Relaxed structures from a DFT study of Sn on Zn's site in ZnO (P63mc)

They can include metastable forms and reference structures, such as a clean host or a free molecule. Learned potentials proposed many of the starting structures, and made any amorphous part.

A periodic cell (O36SnZn35), relaxed in DD-RSH-CAM:
72
Lattice="9.7064 0 0 4.8532 8.406 0 0 0 10.4233" pbc="T T T"
Sn 9.7 1.864 0.015
Zn 6.48 7.432 -0.001
O 3.239 1.865 1.972
O 6.472 1.865 1.971
O 4.856 4.671 1.961
O 8.094 4.673 1.973
O 11.325 4.673 1.972
O 6.477 7.473 1.973
O 9.708 7.471 1.965
O 12.941 7.472 1.971
O 9.713 1.869 2.093
Zn 4.855 0.926 2.595
Zn 3.241 3.737 2.593
Zn 6.469 3.736 2.592
Zn 4.855 6.534 2.593
Zn 8.095 6.54 2.597
Zn 11.32 6.54 2.595
Zn 1.667 0.906 2.656
Zn 8.045 0.907 2.652
Zn 9.709 3.79 2.657
O 1.632 0.927 4.614
O 4.854 0.929 4.567
O 8.078 0.928 4.611
O 3.243 3.74 4.566
O 6.469 3.74 4.566
O 9.708 3.753 4.615
O 4.856 6.534 4.566
O 8.094 6.541 4.569
O 11.321 6.541 4.568
Zn 3.256 1.88 5.196
Zn 6.455 1.88 5.193
Zn 9.709 1.87 5.182
Zn 4.856 4.672 5.201
Zn 8.073 4.681 5.197
Zn 11.345 4.682 5.196
Zn 6.473 7.454 5.197
Zn 9.708 7.473 5.201
Zn 12.944 7.454 5.193
O 3.248 1.878 7.168
O 6.453 1.878 7.166
O 9.704 1.868 7.176
O 4.853 4.67 7.177
O 8.072 4.677 7.17
O 11.339 4.677 7.168
O 6.469 7.455 7.17
O 9.704 7.471 7.179
O 12.942 7.453 7.165
Zn 1.638 0.922 7.714
Zn 8.062 0.919 7.711
Zn 9.706 3.761 7.714
Zn 4.851 0.93 7.8
Zn 3.239 3.738 7.804
Zn 6.465 3.736 7.804
Zn 4.851 6.533 7.804
Zn 8.089 6.538 7.803
Zn 11.321 6.539 7.801
O 1.663 0.91 9.734
O 8.033 0.901 9.728
O 9.709 3.788 9.733
O 4.849 0.926 9.779
O 3.238 3.737 9.786
O 6.47 3.735 9.786
O 4.853 6.536 9.786
O 8.09 6.538 9.782
O 11.317 6.537 9.78
Zn 3.277 1.881 10.422
Zn 6.426 1.877 10.42
Zn 4.855 4.67 10.408
Zn 8.059 4.698 10.422
Zn 11.358 4.699 10.422
Zn 12.929 7.428 10.42
Zn 9.706 7.471 10.411
